Relaxed structures: Al2SeSCl2

Superlattices of Al2SeSCl2 and Al2SeSBr2 were built with (100) interfaces. Each has n planes of Cl and then n of Br, and n was varied. Indices refer to the conventional cell of the ordered crystal (Pm). On the hexagonal axes of the simpler crystal in which Se and S aren't told apart, (100) is of the type {0001}. Each stands free: its atoms and lattice relaxed, so the two kinds of layer share one in-plane lattice. The two pure crystals are given unstrained, in the same structure.

Al2SeSBrCl (Pm), 1 + 1 superlattice, relaxed in rev-vdW-DF2 (VASP):
{"group": "Pm", "cell": {"a": 6.448, "b": 3.728, "c": 12.675, "beta": 90.05}, "sites": [["Al", "1a", 0.9949, 0, 0.5077], ["Al", "1a", 0.995, 0, 0.9979], ["Al", "1b", 0.5043, 0.5, 0.5075], ["Al", "1b", 0.5045, 0.5, 0.9977], ["Br", "1a", 0, 0, 0.33], ["Br", "1b", 0.5013, 0.5, 0.3296], ["Cl", "1a", 0.9992, 0, 0.8325], ["Cl", "1b", 0.5018, 0.5, 0.8322], ["S", "1a", 0.6662, 0, 0.5821], ["S", "1a", 0.6664, 0, 0.0719], ["Se", "1b", 0.1665, 0.5, 0.5965], ["Se", "1b", 0.1666, 0.5, 0.0863]]}

Al2SeSBrCl (Pm), 1 + 1 superlattice, relaxed in r2SCAN+D3(BJ) (VASP):
{"group": "Pm", "cell": {"a": 6.419, "b": 3.711, "c": 12.701, "beta": 90.05}, "sites": [["Al", "1a", 0.9948, 0, 0.5075], ["Al", "1a", 0.995, 0, 0.9984], ["Al", "1b", 0.5043, 0.5, 0.5072], ["Al", "1b", 0.5046, 0.5, 0.9982], ["Br", "1a", 0.0003, 0, 0.3318], ["Br", "1b", 0.5011, 0.5, 0.3314], ["Cl", "1a", 0.9995, 0, 0.8347], ["Cl", "1b", 0.5014, 0.5, 0.8345], ["S", "1a", 0.6661, 0, 0.5799], ["S", "1a", 0.6664, 0, 0.0704], ["Se", "1b", 0.1665, 0.5, 0.5938], ["Se", "1b", 0.1667, 0.5, 0.0842]]}

Al2SeSBrCl (Pm), 2 + 2 superlattice, relaxed in HSE06+D3 (VASP):
{"group": "Pm", "cell": {"a": 6.435, "b": 3.718, "c": 26.158, "beta": 90.01}, "sites": [["Al", "1a", 0.9949, 0, 0.5058], ["Al", "1a", 0.995, 0, 0.2511], ["Al", "1a", 0.9951, 0, 0.7511], ["Al", "1a", 0.9951, 0, 0.9962], ["Al", "1b", 0.5043, 0.5, 0.5056], ["Al", "1b", 0.5044, 0.5, 0.2508], ["Al", "1b", 0.5044, 0.5, 0.996], ["Al", "1b", 0.5044, 0.5, 0.7509], ["Br", "1a", 0.0006, 0, 0.1658], ["Br", "1a", 0.0006, 0, 0.4206], ["Br", "1b", 0.5006, 0.5, 0.1656], ["Br", "1b", 0.5007, 0.5, 0.4204], ["Cl", "1a", 0.0002, 0, 0.6717], ["Cl", "1a", 0.0003, 0, 0.9169], ["Cl", "1b", 0.5006, 0.5, 0.6715], ["Cl", "1b", 0.5006, 0.5, 0.9166], ["S", "1a", 0.6661, 0, 0.5409], ["S", "1a", 0.6662, 0, 0.2861], ["S", "1a", 0.6663, 0, 0.7859], ["S", "1a", 0.6663, 0, 0.031], ["Se", "1b", 0.1665, 0.5, 0.5478], ["Se", "1b", 0.1667, 0.5, 0.293], ["Se", "1b", 0.1667, 0.5, 0.7928], ["Se", "1b", 0.1667, 0.5, 0.038]]}

Al2SeSBrCl (Pm), 2 + 2 superlattice, relaxed in rev-vdW-DF2 (VASP):
{"group": "Pm", "cell": {"a": 6.446, "b": 3.73, "c": 25.34, "beta": 90.05}, "sites": [["Al", "1a", 0.9947, 0, 0.2514], ["Al", "1a", 0.9947, 0, 0.5063], ["Al", "1a", 0.9949, 0, 0.7515], ["Al", "1a", 0.995, 0, 0.9965], ["Al", "1b", 0.5041, 0.5, 0.2513], ["Al", "1b", 0.5041, 0.5, 0.5061], ["Al", "1b", 0.5045, 0.5, 0.7513], ["Al", "1b", 0.5045, 0.5, 0.9964], ["Br", "1a", 0.0002, 0, 0.4174], ["Br", "1a", 0.0002, 0, 0.1625], ["Br", "1b", 0.5016, 0.5, 0.4172], ["Br", "1b", 0.5016, 0.5, 0.1623], ["Cl", "1a", 0.9995, 0, 0.6687], ["Cl", "1a", 0.9996, 0, 0.9138], ["Cl", "1b", 0.502, 0.5, 0.6686], ["Cl", "1b", 0.5021, 0.5, 0.9137], ["S", "1a", 0.6659, 0, 0.2886], ["S", "1a", 0.6659, 0, 0.5434], ["S", "1a", 0.6662, 0, 0.7884], ["S", "1a", 0.6663, 0, 0.0335], ["Se", "1b", 0.1662, 0.5, 0.2959], ["Se", "1b", 0.1663, 0.5, 0.5507], ["Se", "1b", 0.1665, 0.5, 0.7956], ["Se", "1b", 0.1666, 0.5, 0.0407]]}

Al2SeSBrCl (Pm), 2 + 2 superlattice, relaxed in r2SCAN+D3(BJ) (VASP):
{"group": "Pm", "cell": {"a": 6.417, "b": 3.713, "c": 25.395, "beta": 90.06}, "sites": [["Al", "1a", 0.9946, 0, 0.251], ["Al", "1a", 0.9947, 0, 0.5061], ["Al", "1a", 0.995, 0, 0.9967], ["Al", "1a", 0.995, 0, 0.752], ["Al", "1b", 0.5042, 0.5, 0.2509], ["Al", "1b", 0.5042, 0.5, 0.506], ["Al", "1b", 0.5046, 0.5, 0.7519], ["Al", "1b", 0.5047, 0.5, 0.9967], ["Br", "1a", 0.0004, 0, 0.4182], ["Br", "1a", 0.0005, 0, 0.1632], ["Br", "1b", 0.5012, 0.5, 0.4181], ["Br", "1b", 0.5014, 0.5, 0.163], ["Cl", "1a", 0.9997, 0, 0.9149], ["Cl", "1a", 0.9998, 0, 0.6701], ["Cl", "1b", 0.5014, 0.5, 0.67], ["Cl", "1b", 0.5016, 0.5, 0.9148], ["S", "1a", 0.6659, 0, 0.2872], ["S", "1a", 0.666, 0, 0.5423], ["S", "1a", 0.6664, 0, 0.788], ["S", "1a", 0.6664, 0, 0.0327], ["Se", "1b", 0.1662, 0.5, 0.2942], ["Se", "1b", 0.1663, 0.5, 0.5493], ["Se", "1b", 0.1666, 0.5, 0.7949], ["Se", "1b", 0.1667, 0.5, 0.0396]]}

Al2SeSBr2 (Pm), relaxed in rev-vdW-DF2 (VASP):
{"group": "Pm", "cell": {"a": 6.467, "b": 3.744, "c": 6.477, "beta": 90.02}, "sites": [["Al", "1a", 0.0085, 0, 0.9947], ["Al", "1b", 0.008, 0.5, 0.5045], ["Br", "1a", 0.6604, 0, 0.0001], ["Br", "1b", 0.6597, 0.5, 0.5015], ["S", "1a", 0.1537, 0, 0.6662], ["Se", "1b", 0.1817, 0.5, 0.1664]]}

Al2SeSBr2 (Pm), relaxed in r2SCAN+D3(BJ) (VASP):
{"group": "Pm", "cell": {"a": 6.451, "b": 3.729, "c": 6.487, "beta": 90.01}, "sites": [["Al", "1a", 0.9947, 0, 0.0087], ["Al", "1b", 0.5046, 0.5, 0.0082], ["Br", "1a", 0.0003, 0, 0.6649], ["Br", "1b", 0.5011, 0.5, 0.6642], ["S", "1a", 0.6662, 0, 0.1496], ["Se", "1b", 0.1665, 0.5, 0.1764]]}
